Computed properties of HfReSe4 (P2/m)

HfReSe4 was derived from HfPtSe4 (P2/m; itself made from HfSe2 by substitution) by replacing Pt by Re.

The geometry is from PBE+D3(BJ) (VASP, 450 eV cutoff) under symmetry constraints.

Computing times, on virtual CPUs of a shared server
Method | k-points | One run
PBE+D3(BJ) (VASP) | 6×9×6 | 3.1 min on 1 CPU
rSCAN (VASP) | 6×9×6 | 4.7 min on 2 CPUs
One run is the wall time to compute the 6-atom cell from scratch, at fixed geometry with those k-points, plus any analysis of its bands, orbitals and charges, which differs between methods.

A machine-learned potential finds that this structure, once disturbed, distorts and gains at least 63 meV per atom. The density of states is a broadened average over interpolated bands, and can be 20% or more from the value at the Fermi level itself.

Monoclinic, P2/m (No. 10), with a = 5.941 Å, b = 3.457 Å, c = 6.096 Å, β = 90.5°
Se 2n (0.655, 1/2, 0.267), 2m (0.176, 0, 0.278)
Hf 1b (0, 1/2, 0)
Re 1d (1/2, 0, 0)

Method | Formation energy (eV/atom) | Volume per atom (Å³) | Density of states at E_F (states/eV per atom)
PBE+D3(BJ) | −0.662 | 20.87 | 0.51

It has no band gap in PBE+D3(BJ), and the states at the Fermi level are mainly Re d and Se p.